Magnetic moments of BaEu3I8 (I4/mmm)

The starting structure is that of Ba3SrI8 (I4/mmm), with Ba replaced by Eu, and Sr replaced by Ba.

VASP relaxed the atoms and the lattice in PBE+U, with PBE PAW potentials (I, Ba_sv_GW, Eu), a 520 eV cutoff, Gaussian smearing of 0.05 eV, U = 6 eV on Eu f and 4×4×4 k-points along the computed cell's own vectors. The spins are collinear and spin–orbit coupling is left out, so no moment has an orbital part. An atom's moment is the part within a sphere round it, so the atoms' moments needn't add up to the cell's. In a test, a search of spin orders like the one below ended with antiparallel spins for three in four known antiferromagnets, and with parallel ones for seven in eight ferromagnets.

Computing times, on virtual CPUs of a shared server
Method | k-points | Work | Runs | Total CPU time
PBE+U (VASP) | 4×4×4 | 1 cell of 12 atoms, relaxed | 5 | 16 h
A total includes any relaxation, mostly from another method's geometry, and further runs for band edges, spin states, other properties or references, whose cells and meshes can differ.

A machine-learned potential finds that the relaxed structure, once disturbed, distorts and gains about 42 meV per atom or more. The PBE+U formation energy is against the pure elements, each relaxed by the same method. It includes the fitted corrections of Wang et al. (2021) that the Materials Project uses: −0.379 eV for each I. In a test on known compounds, such values lay typically 0.05 eV per atom from measured enthalpies, and over 0.18 in one case of ten. It doesn't show whether the crystal is stable against other compounds.

The crystal is tetragonal, I4/mmm (No. 139), with a = 8.110 Å, c = 16.214 Å. These and the sites are of the conventional cell, and the computed one has 12 atoms.

Element | Site | Position | Spin moment in PBE+U (μB)
I | 16m | 0.2543, 0.2543, 0.1270 | −0.02
Ba | 2a | 0, 0, 0 | 0.00
Eu | 4d | 0, 1/2, 1/4 | 6.75
Eu | 2b | 0, 0, 1/2 | 6.75

Net spin moment of the 12-atom cell: PBE+U gives 21.00 μB
Formation energy: PBE+U gives −1.921 eV/atom
Volume: PBE+U gives 44.43 Å³ per atom

In PBE+U the state given has parallel spins, and a gap at the computed k-points. Its spins started with sizes of 7 μB on Eu. The crystal was first relaxed from a start with parallel spins, and two other patterns of signs were then tried at that geometry. The first state is the one given. The nearest other had antiparallel spins that cancel, and lay within 1 meV per atom of Eu of it, above or below. So small a difference leaves the true order open. The relaxation kept the symmetry of the atoms and their starting spins. Any distortions of under 0.02 Å were then averaged out.